Monoclinic In3GaTe2Se2 from first principles

The starting structure is that of InSe (R3m), with 1/2 of the Se replaced by Te and 1/4 of the In replaced by Ga in one ordered arrangement.

GPAW relaxed the cell in PBE+D3(BJ), with GPAW's PBE PAW data sets, plane waves to 550 eV, Gaussian smearing of 0.02 eV, D3(BJ) dispersion. That geometry also served for the hybrid HSE06 (VASP) and r2SCAN+D4 (VASP). A copy was also relaxed with the machine-learned potential PET-OMat-S+D3(BJ).

Computing times, on virtual CPUs of a shared server
Method | k-points | One run
PBE+D3(BJ) (GPAW) | 6×4×6 | 3.7 min on 4 CPUs
r2SCAN+D4 (VASP) | 6×4×6 | not given
HSE06 (VASP) | 4×2×4 | not given
PET-OMat-S+D3(BJ) | n/a | under 1 s on 1 CPU
One run is the wall time to compute the 8-atom cell from scratch, at fixed geometry with those k-points, plus any analysis of its bands, orbitals and charges, which differs between methods.

Spin-orbit coupling is left out of the properties listed below, though the crystal holds Te.

Property | Method and value
Band gap (eV) | PBE+D3(BJ) gives 0.22, HSE06 gives 0.84, r2SCAN+D4 gives 0.53
Formation energy (eV/atom) | PBE+D3(BJ) gives −0.366, PET-OMat-S+D3(BJ) gives −0.371
Volume per atom (Å³) | PBE+D3(BJ) gives 31.04, PET-OMat-S+D3(BJ) gives 31.34
Bulk modulus (GPa) | PET-OMat-S+D3(BJ) gives 24
Harmonic-mean electron mass (m_e) | r2SCAN+D4 gives 0.124
Harmonic-mean hole mass (m_e) | r2SCAN+D4 gives 0.20

The PBE+D3(BJ) gap is so narrow that the bands may be crossed or inverted.

At 0 K, local-orbital LDA in the program SIESTA finds no imaginary vibration at the zone centre.

The crystal is monoclinic (Cm). Its primitive cell in POSCAR format:
In3GaTe2Se2
1.0
0 4.0986 0
-1.0458 0 7.0355
8.6306 -2.0493 -0.1369
Ga Se In Te
1 2 3 2
Direct
0.1673 0.0544 0.3347
0.4327 0.8103 0.8654
0.7317 0.93 0.4634
0.012 0.9925 0.0239
0.6627 0.566 0.3254
0.5013 0.5042 0.0027
0.919 0.2871 0.8381
0.2463 0.4132 0.4926